Relaxed structures: CaFe2PAs

A uniaxial stress strained CaFe2PAs along [100]. Positive strain is tensile. The atoms and the rest of the lattice relaxed, so that the only stress is the imposed one.

CaFe2PAs (I4mm), relaxed in PBEsol (GPAW):
{"group": "I4mm", "cell": {"a": 3.867, "c": 9.984}, "sites": [["As", "2a", 0, 0, 0.1316], ["Ca", "2a", 0, 0, 0.4977], ["Fe", "4b", 0, 0.5, 0.2565], ["P", "2a", 0, 0, 0.8577]]}

CaFe2PAs (I4mm), relaxed in LAK (VASP):
{"group": "I4mm", "cell": {"a": 3.909, "c": 10.183}, "sites": [["As", "2a", 0, 0, 0.1347], ["Ca", "2a", 0, 0, 0.4972], ["Fe", "4b", 0, 0.5, 0.2566], ["P", "2a", 0, 0, 0.8548]]}

CaFe2PAs (I4mm), -1% uniaxial strain along [100], relaxed in PBEsol (GPAW):
{"group": "Imm2", "cell": {"a": 3.829, "b": 3.875, "c": 10.028}, "sites": [["As", "2a", 0, 0, 0.8685], ["Ca", "2a", 0, 0, 0.5025], ["Fe", "2b", 0, 0.5, 0.2424], ["Fe", "2b", 0, 0.5, 0.7445], ["P", "2a", 0, 0, 0.1421]]}

CaFe2PAs (I4mm), -1% uniaxial strain along [100], relaxed in LDA (CP2K):
{"group": "Imm2", "cell": {"a": 3.785, "b": 3.832, "c": 9.902}, "sites": [["As", "2a", 0, 0, 0.869], ["Ca", "2a", 0, 0, 0.5019], ["Fe", "2b", 0, 0.5, 0.2423], ["Fe", "2b", 0, 0.5, 0.7445], ["P", "2a", 0, 0, 0.1423]]}

CaFe2PAs (I4mm), -2% uniaxial strain along [100], relaxed in PBEsol (GPAW):
{"group": "Imm2", "cell": {"a": 3.79, "b": 3.883, "c": 10.078}, "sites": [["As", "2a", 0, 0, 0.8685], ["Ca", "2a", 0, 0, 0.5027], ["Fe", "2b", 0, 0.5, 0.2413], ["Fe", "2b", 0, 0.5, 0.7456], ["P", "2a", 0, 0, 0.1419]]}

CaFe2PAs (I4mm), -2% uniaxial strain along [100], relaxed in LDA (CP2K):
{"group": "Imm2", "cell": {"a": 3.747, "b": 3.84, "c": 9.949}, "sites": [["As", "2a", 0, 0, 0.8691], ["Ca", "2a", 0, 0, 0.5021], ["Fe", "2b", 0, 0.5, 0.2412], ["Fe", "2b", 0, 0.5, 0.7455], ["P", "2a", 0, 0, 0.1421]]}

CaFe2PAs (I4mm), -3% uniaxial strain along [100], relaxed in PBEsol (GPAW):
{"group": "Imm2", "cell": {"a": 3.751, "b": 3.891, "c": 10.138}, "sites": [["As", "2a", 0, 0, 0.8685], ["Ca", "2a", 0, 0, 0.5029], ["Fe", "2b", 0, 0.5, 0.24], ["Fe", "2b", 0, 0.5, 0.7467], ["P", "2a", 0, 0, 0.1418]]}

CaFe2PAs (I4mm), -3% uniaxial strain along [100], relaxed in LAK (VASP):
{"group": "Imm2", "cell": {"a": 3.791, "b": 3.927, "c": 10.36}, "sites": [["As", "2a", 0, 0, 0.8652], ["Ca", "2a", 0, 0, 0.5032], ["Fe", "2b", 0, 0.5, 0.24], ["Fe", "2b", 0, 0.5, 0.7466], ["P", "2a", 0, 0, 0.1449]]}

CaFe2PAs (I4mm), -3% uniaxial strain along [100], relaxed in LDA (CP2K):
{"group": "Imm2", "cell": {"a": 3.709, "b": 3.848, "c": 10.004}, "sites": [["As", "2a", 0, 0, 0.8692], ["Ca", "2a", 0, 0, 0.5022], ["Fe", "2b", 0, 0.5, 0.2399], ["Fe", "2b", 0, 0.5, 0.7467], ["P", "2a", 0, 0, 0.142]]}

CaFe2PAs (I4mm), -3% uniaxial strain along [100], other dimensions held, relaxed in PBEsol (GPAW):
{"group": "Imm2", "cell": {"a": 3.751, "b": 3.867, "c": 9.986}, "sites": [["As", "2a", 0, 0, 0.8701], ["Ca", "2a", 0, 0, 0.5027], ["Fe", "2b", 0, 0.5, 0.2407], ["Fe", "2b", 0, 0.5, 0.7462], ["P", "2a", 0, 0, 0.1402]]}

CaFe2PAs (I4mm), -3% uniaxial strain along [100], other dimensions held, relaxed in LDA (CP2K):
{"group": "Imm2", "cell": {"a": 3.709, "b": 3.824, "c": 9.861}, "sites": [["As", "2a", 0, 0, 0.8707], ["Ca", "2a", 0, 0, 0.5021], ["Fe", "2b", 0, 0.5, 0.2406], ["Fe", "2b", 0, 0.5, 0.7461], ["P", "2a", 0, 0, 0.1405]]}
